Relaxed structures: IrPd2NiSi2

Films of IrPd2NiSi2 with (11-20) faces were cut to different thicknesses. Each has the bulk's composition, and bare surfaces. Indices refer to the conventional cell of the ordered crystal (P3m1). The in-plane lattice was held at the bulk's, and all atoms relaxed.

The (11-20) surface of IrPd2NiSi2 (P3m1), 4.0 Å film, relaxed in PBEsol (VASP):
12
Lattice="6.0318 0 0 0 6.8825 0 0 0 14.9828" pbc="T T F"
Pd 4.547 5.628 6.125
Pd 5.93 1.178 6.536
Ni 3.322 1.37 6.516
Si 0.9 5.61 6.514
Si 4.401 3.338 6.806
Ir 2.011 3.523 6.944
Ir 2.011 0.082 8.039
Si 4.401 6.779 8.176
Pd 5.93 4.62 8.447
Si 0.9 2.168 8.468
Ni 3.322 4.811 8.466
Pd 4.547 2.187 8.858

The (11-20) surface of IrPd2NiSi2 (P3m1), 5.9 Å film, relaxed in PBEsol (VASP):
18
Lattice="6.0318 0 0 0 6.8825 0 0 0 16.9656" pbc="T T F"
Pd 0.31 1.139 6.394
Ir 1.766 3.496 6.522
Si 1.014 5.736 6.524
Pd 4.609 5.734 6.455
Si 4.061 3.379 6.643
Ni 3.188 1.253 6.713
Pd 4.939 2.154 8.483
Si 1.398 2.333 8.483
Pd 0.036 4.588 8.483
Ni 3.21 4.603 8.483
Si 4.048 6.808 8.483
Ir 1.71 6.864 8.483
Ni 3.188 1.253 10.252
Si 4.061 3.379 10.323
Ir 1.766 3.496 10.444
Si 1.014 5.736 10.442
Pd 4.609 5.734 10.511
Pd 0.31 1.139 10.571

The (11-20) surface of IrPd2NiSi2 (P3m1), 7.9 Å film, relaxed in PBEsol (VASP):
24
Lattice="6.0318 0 0 0 6.8825 0 0 0 18.9484" pbc="T T F"
Pd 0.21 1.31 6.427
Ir 1.995 3.645 6.386
Si 1.029 5.841 6.484
Pd 4.545 5.799 6.458
Si 4.275 3.337 6.695
Ni 3.088 1.27 6.802
Pd 0.069 4.419 8.206
Si 1.445 2.334 8.266
Ni 3.2 4.534 8.506
Si 3.897 6.77 8.507
Ir 1.55 6.846 8.58
Pd 4.856 2.072 8.659
Pd 4.856 5.513 10.289
Ni 3.2 1.093 10.443
Si 3.897 3.329 10.441
Ir 1.55 3.405 10.368
Pd 0.069 0.978 10.743
Si 1.445 5.775 10.683
Ni 3.088 4.712 12.147
Si 4.275 6.778 12.253
Si 1.029 2.399 12.465
Pd 4.545 2.358 12.49
Pd 0.21 4.751 12.521
Ir 1.995 0.204 12.562
